Relaxed structures: Ba2CaRuO6

Films of Ba2CaRuO6 with (110) faces were cut to different thicknesses. Each has the bulk's composition, and bare surfaces. The in-plane lattice was held at the bulk's, and all atoms relaxed.

The (110) surface of Ba2CaRuO6 (Fm-3m), 5.9 Å film, spin-polarized, not the ground state, relaxed in r2SCAN:
20
Lattice="5.8998 0 0 0 8.3436 0 0 0 18.6234" pbc="T T F"
O 1.503 0 6.809
O 4.397 0 6.809
Ca 2.95 4.172 7.742
Ru 2.95 0 7.832
O 2.95 1.976 7.88
O 2.95 6.368 7.88
Ba 0 1.906 8.094
Ba 0 6.438 8.094
O 1.309 4.172 9.175
O 4.591 4.172 9.175
O 1.641 0 9.448
O 4.259 0 9.448
Ba 2.95 2.266 10.53
Ba 2.95 6.078 10.53
O 0 2.196 10.743
O 0 6.148 10.743
Ru 0 4.172 10.791
Ca 0 0 10.881
O 1.447 4.172 11.814
O 4.453 4.172 11.814

The (110) surface of Ba2CaRuO6 (Fm-3m), 5.9 Å film, spin-polarized, not the ground state, relaxed in PBEsol:
20
Lattice="5.8554 0 0 0 8.2808 0 0 0 18.6234" pbc="T T F"
O 1.478 0 6.835
O 4.378 0 6.835
Ca 2.928 4.14 7.728
Ru 2.928 0 7.861
O 2.928 1.966 7.897
O 2.928 6.315 7.897
Ba 0 1.88 8.114
Ba 0 6.4 8.114
O 1.3 4.14 9.158
O 4.555 4.14 9.158
O 1.627 0 9.466
O 4.228 0 9.466
Ba 2.928 2.26 10.509
Ba 2.928 6.021 10.509
O 0 2.174 10.727
O 0 6.107 10.727
Ru 0 4.14 10.763
Ca 0 0 10.895
O 1.45 4.14 11.788
O 4.405 4.14 11.788

The (110) surface of Ba2CaRuO6 (Fm-3m), 8.8 Å film, spin-polarized, not the ground state, relaxed in r2SCAN:
30
Lattice="5.8998 0 0 0 8.3436 0 0 0 21.5511" pbc="T T F"
O 1.497 0 6.646
O 4.403 0 6.646
Ru 2.95 0 7.651
O 2.95 1.956 7.759
O 2.95 6.388 7.759
Ca 2.95 4.172 7.942
Ba 0 1.889 8.043
Ba 0 6.455 8.043
O 1.623 0 9.204
O 4.277 0 9.204
O 1.329 4.172 9.342
O 4.571 4.172 9.342
Ca 0 0 10.776
Ba 2.95 1.984 10.776
O 0 2.229 10.776
Ru 0 4.172 10.776
O 0 6.114 10.776
Ba 2.95 6.359 10.776
O 1.329 4.172 12.209
O 4.571 4.172 12.209
O 1.623 0 12.348
O 4.277 0 12.348
Ba 0 1.889 13.508
Ba 0 6.455 13.508
Ca 2.95 4.172 13.609
O 2.95 1.956 13.792
O 2.95 6.388 13.792
Ru 2.95 0 13.9
O 1.497 0 14.905
O 4.403 0 14.905

The (110) surface of Ba2CaRuO6 (Fm-3m), 8.8 Å film, spin-polarized, not the ground state, relaxed in PBEsol:
30
Lattice="5.8554 0 0 0 8.2808 0 0 0 21.5511" pbc="T T F"
O 1.468 0 6.675
O 4.387 0 6.675
Ru 2.928 0 7.678
O 2.928 1.947 7.787
O 2.928 6.334 7.787
Ca 2.928 4.14 7.952
Ba 0 1.865 8.068
Ba 0 6.416 8.068
O 1.608 0 9.225
O 4.247 0 9.225
O 1.32 4.14 9.349
O 4.536 4.14 9.349
Ca 0 0 10.776
Ba 2.928 1.965 10.776
O 0 2.208 10.776
Ru 0 4.14 10.776
O 0 6.073 10.776
Ba 2.928 6.316 10.776
O 1.32 4.14 12.202
O 4.536 4.14 12.202
O 1.608 0 12.326
O 4.247 0 12.326
Ba 0 1.865 13.483
Ba 0 6.416 13.483
Ca 2.928 4.14 13.599
O 2.928 1.947 13.764
O 2.928 6.334 13.764
Ru 2.928 0 13.873
O 1.468 0 14.876
O 4.387 0 14.876

The (110) surface of Ba2CaRuO6 (Fm-3m), 11.7 Å film, spin-polarized, not the ground state, relaxed in r2SCAN:
40
Lattice="5.8998 0 0 0 8.3436 0 0 0 24.4789" pbc="T T F"
O 1.503 0 6.69
O 4.396 0 6.69
Ru 2.95 0 7.705
O 2.95 1.942 7.785
Ca 2.95 4.172 7.845
O 2.95 6.402 7.785
Ba 0 1.886 8.061
Ba 0 6.458 8.061
O 1.318 4.172 9.214
O 4.582 4.172 9.214
O 1.631 0 9.253
O 4.269 0 9.253
O 0 2.238 10.698
Ru 0 4.172 10.679
O 0 6.105 10.698
Ba 2.95 2.035 10.76
Ba 2.95 6.308 10.76
Ca 0 0 10.889
O 1.373 4.172 12.008
O 4.527 4.172 12.008
O 1.577 0 12.471
O 4.323 0 12.471
Ca 2.95 4.172 13.59
Ba 0 2.136 13.719
Ba 0 6.207 13.719
Ru 2.95 0 13.799
O 2.95 1.933 13.78
O 2.95 6.41 13.78
O 1.319 4.172 15.226
O 4.581 4.172 15.226
O 1.632 0 15.265
O 4.268 0 15.265
Ba 2.95 2.286 16.418
Ba 2.95 6.058 16.418
Ca 0 0 16.634
O 0 2.23 16.694
O 0 6.114 16.694
Ru 0 4.172 16.773
O 1.447 4.172 17.789
O 4.453 4.172 17.789

The (110) surface of Ba2CaRuO6 (Fm-3m), 11.7 Å film, spin-polarized, not the ground state, relaxed in PBEsol:
40
Lattice="5.8554 0 0 0 8.2808 0 0 0 24.4789" pbc="T T F"
O 1.478 0 6.733
O 4.378 0 6.733
Ru 2.928 0 7.755
O 2.928 1.938 7.838
O 2.928 6.343 7.838
Ca 2.928 4.14 7.857
Ba 0 1.856 8.092
Ba 0 6.425 8.092
O 1.309 4.14 9.229
O 4.547 4.14 9.229
O 1.613 0 9.297
O 4.242 0 9.297
O 0 2.218 10.708
Ru 0 4.14 10.681
O 0 6.063 10.708
Ba 2.928 2.019 10.752
Ba 2.928 6.261 10.752
Ca 0 0 10.909
O 1.368 4.14 12
O 4.487 4.14 12
O 1.56 0 12.479
O 4.296 0 12.479
Ca 2.928 4.14 13.57
Ba 0 2.121 13.727
Ba 0 6.16 13.727
Ru 2.928 0 13.798
O 2.928 1.922 13.771
O 2.928 6.359 13.771
O 1.619 0 15.249
O 4.237 0 15.249
O 1.315 4.14 15.182
O 4.541 4.14 15.182
Ba 2.928 2.285 16.387
Ba 2.928 5.996 16.387
Ca 0 0 16.622
O 0 2.202 16.641
O 0 6.079 16.641
Ru 0 4.14 16.724
O 1.45 4.14 17.745
O 4.405 4.14 17.745
